Crystal record: Y5Se7 (C2/m)

Y5Se7 was derived from Y5S7 (C2/m) by replacing S by Se.

How was it computed?
We optimised the atoms and lattice with plane-wave r2SCAN in our DFT code, keeping the symmetry. We then ran the hybrid HSE06 (our DFT code) on the result. For comparison we relaxed it with PBEsol (our DFT code) and the machine-learned potential MACE-MPA-0.

Computing times, on virtual CPUs of a shared Intel Xeon server
Method | k-points | One run
r2SCAN (our DFT code) | 8×8×3 | 2.6 min on 2 CPUs
r2SCAN (VASP) | 8×8×3 | not given
PBEsol (our DFT code) | 8×8×3 | 2.7 min on 1 CPU
r2SCAN+D3(BJ) (our DFT code) | 8×8×3 | 95 s on 2 CPUs
HSE06 (our DFT code) | 8×8×3 | 3 min on 12 CPUs
MACE-MPA-0 | n/a | under 1 s on 1 CPU
One run is the wall time to compute the 12-atom cell from scratch, at fixed geometry with those k-points, plus any analysis of its bands, orbitals and charges, which differs between methods.

HSE06 tends to make a metal's bands too wide and its moments too large, so a GGA is often nearer to measurement. The density of states is a broadened average over interpolated bands, and can be 20% or more from the value at the Fermi level itself.

Where are the atoms?
data_Y5Se7
_symmetry_space_group_name_H-M 'C2/m'
_symmetry_Int_Tables_number 12
_cell_length_a 13.372
_cell_length_b 3.964
_cell_length_c 12.171
_cell_angle_alpha 90
_cell_angle_beta 104.48
_cell_angle_gamma 90
loop_
_atom_site_label
_atom_site_fract_x
_atom_site_fract_y
_atom_site_fract_z
Se1 0 0.5 0.5
Se2 0.0403 0 0.7848
Se3 0.2585 0 0.6472
Se4 0.6592 0 0.0509
Y1 0 0 0
Y2 0.1125 0 0.422
Y3 0.3 0 0.1871

What does the calculation predict?
Property | Method and value
Formation energy (eV/atom) | r2SCAN gives −2.183, PBEsol gives −1.910, MACE-MPA-0 gives −1.889
Volume per atom (Å³) | r2SCAN gives 26.03, PBEsol gives 25.06, MACE-MPA-0 gives 26.26
Density of states within 0.4 eV of E_F (states/eV per atom) | r2SCAN gives 0.20, HSE06 gives 0.15, PBEsol gives 0.22

It has no band gap in r2SCAN, and the states at the Fermi level are mainly Y d. It has none in HSE06 either.

What is known of its stability?
At 0 K, MACE-MPA-0 finds a vibration that is very soft or unstable.